Relaxed structures: V4FeS8

In V4FeS8, every V atom was replaced by Ti, Nb, Mo or Ta. Each began in the structure of V4FeS8, and the atoms and the lattice relaxed within its symmetry.

V4FeS8 (F-43m), spin-polarized, relaxed in PBEsol (VASP):
{"group": "F-43m", "cell": {"a": 9.456}, "sites": [["Fe", "4a", 0, 0, 0], ["S", "16e", 0.131, 0.131, 0.369], ["S", "16e", 0.1353, 0.1353, 0.8647], ["V", "16e", 0.1051, 0.1051, 0.6051]]}

Mo4FeS8 (F-43m), held on the lattice of V4FeS8, spin-polarized, relaxed in PBEsol (VASP):
{"group": "F-43m", "cell": {"a": 9.457}, "sites": [["Fe", "4a", 0, 0, 0], ["Mo", "16e", 0.1049, 0.1049, 0.3951], ["S", "16e", 0.1334, 0.1334, 0.1334], ["S", "16e", 0.1371, 0.1371, 0.6371]]}
